Crystal record: Pt6AgZn (P4/mmm)

The starting structure is that of Pt3Zn (Pm-3m), with half of the Zn replaced by Ag in one ordered arrangement.

How was it computed?
The geometry is from PBEsol (VASP, 450 eV cutoff) under symmetry constraints. Values from the machine-learned potential PET-OMAD-S follow a separate relaxation.

Computing times, on virtual CPUs of a shared server
Method | k-points | One run
PBEsol (VASP) | 10×10×5 | 4.2 min on 1 CPU
PET-OMAD-S | n/a | under 1 s on 1 CPU
One run is the wall time to compute the 8-atom cell from scratch, at fixed geometry with those k-points, plus any analysis of its bands, orbitals and charges, which differs between methods.

The density of states is a broadened average over interpolated bands, and can be 20% or more from the value at the Fermi level itself. The k-mesh alone can make changes of about 3% in the density of states, so its trend here is hardly resolved.

Where are the atoms?
The crystal is tetragonal, P4/mmm (No. 123), with a = 3.909 Å, c = 7.805 Å. Its sites are Zn 1b (0, 0, 1/2); Ag 1a (0, 0, 0); Pt 4i (0, 1/2, 0.257), 1c (1/2, 1/2, 0), 1d (1/2, 1/2, 1/2).

What does the calculation predict?
Property | Method and value
Formation energy (eV/atom) | PBEsol gives −0.149, PET-OMAD-S gives −0.150
Volume per atom (Å³) | PBEsol gives 14.91, PET-OMAD-S gives 14.89
Bulk modulus (GPa) | PET-OMAD-S gives 223
Density of states at E_F (states/eV per atom) | PBEsol gives 0.78

It has no band gap in PBEsol, and the states at the Fermi level are mainly Pt d.

What is known of its stability?
At 0 K, PET-OMAD-S finds no imaginary vibration in a supercell of 32 atoms.